Computed properties of In3GaSb3P (R3m)

In3GaSb3P was modelled from GaP (F-43m) by replacing 75% of the Ga by In in an ordered pattern, then replacing 75% of the P by Sb in an ordered pattern.

Method
The DFT code relaxed the cell in PBEsol, with the DFT code's soft PAW datasets, plane waves to 420 eV, Gaussian smearing of 0.02 eV. A copy was also relaxed with the machine-learned potential PET-MAD-S 1.6.

Computing times, on virtual CPUs of a shared Intel Xeon (Granite Rapids) server
Method | k-points | One run
PBEsol | 5×5×5 | 84 s on 1 CPU
PET-MAD-S 1.6 | n/a | under 1 s on 1 CPU
One run is the wall time to compute the 8-atom cell from scratch, at fixed geometry with those k-points, plus any analysis of its bands, orbitals and charges, which differs between methods.

The formation energy's elemental references include orthorhombic P.

Structure
The crystal is trigonal (R3m). Its primitive cell in POSCAR format:
In3GaSb3P
1.0
0.014 -6.2545 0.014
-6.2545 0.014 0.014
0.014 0.014 -6.2545
Sb P In Ga
3 1 3 1
Direct
0.2601 0.2402 0.2601
0.2601 0.7601 0.7402
0.7402 0.7601 0.2601
0.7415 0.2415 0.7415
0.9861 0.0109 0.9861
0.9861 0.4861 0.5109
0.5109 0.4861 0.9861
0.5149 0.0149 0.5149

In has 1 P at 2.60 and 3 Sb at 2.79 to 2.80 Å; Ga has 1 P at 2.44 and 3 Sb at 2.66 Å.

Properties
Method | Formation energy (eV/atom) | Volume per atom (Å³) | Bulk modulus (GPa)
PBEsol | −0.083 | 30.58 | 49
PET-MAD-S 1.6 | −0.228 | 30.91 | 48

It has no band gap in PBEsol.

Stability
At 0 K, PBEsol finds no imaginary vibration at the zone centre. Its PBEsol energy of mixing from In3GaP4 and In3GaSb4 in the P-43m structure is +36 meV/atom.